Relaxed structures: NaBiSe2

Films of NaBiSe2 with (11-20) faces were cut to different thicknesses. Each has the bulk's composition, and bare surfaces. The in-plane lattice was held at the bulk's, and all atoms relaxed.

The (11-20) surface of NaBiSe2 (R3m), 4.9 Å film, relaxed in PBEsol (VASP):
8
Lattice="6.9927 0.0038 0 -3.4537 7.774 0 0 0 15.4553" pbc="T T F"
Se 3.098 3.039 6.101
Bi 0.834 1.877 6.38
Se -1.96 7.002 6.866
Na 2.493 5.581 7.147
Na 4.22 1.694 8.308
Se -0.233 3.115 8.589
Bi -0.893 5.764 9.076
Se 1.372 6.926 9.355

The (11-20) surface of NaBiSe2 (R3m), 7.4 Å film, relaxed in PBEsol (VASP):
12
Lattice="6.9927 0.0038 0 -3.4537 7.774 0 0 0 17.9105" pbc="T T F"
Se 3.247 2.95 6.386
Bi 0.91 1.89 6.536
Se -2.015 7.029 6.657
Na 2.452 5.634 6.774
Na 4.074 1.939 8.955
Se -0.057 2.739 8.955
Bi -1.087 5.871 8.955
Se 1.28 6.939 8.955
Na 2.452 5.634 11.137
Se -2.015 7.029 11.254
Bi 0.91 1.89 11.375
Se 3.247 2.95 11.524

The (11-20) surface of NaBiSe2 (R3m), 9.8 Å film, relaxed in PBEsol (VASP):
16
Lattice="6.9927 0.0038 0 -3.4537 7.774 0 0 0 20.3658" pbc="T T F"
Se 3.225 3.046 6.062
Bi 0.95 1.933 6.285
Na 4.186 1.36 8.237
Se -0.376 3.429 8.173
Na 2.513 4.863 8.204
Se -2.143 7.715 8.162
Se 1.477 6.898 9.976
Bi 0.827 1.865 10.186
Bi -0.9 5.752 10.18
Se 3.204 3.011 10.39
Na 2.459 5.247 12.129
Na 4.24 0.976 12.161
Se -0.416 3.828 12.204
Se -2.103 7.316 12.193
Bi -0.777 5.82 14.081
Se 1.498 6.933 14.304
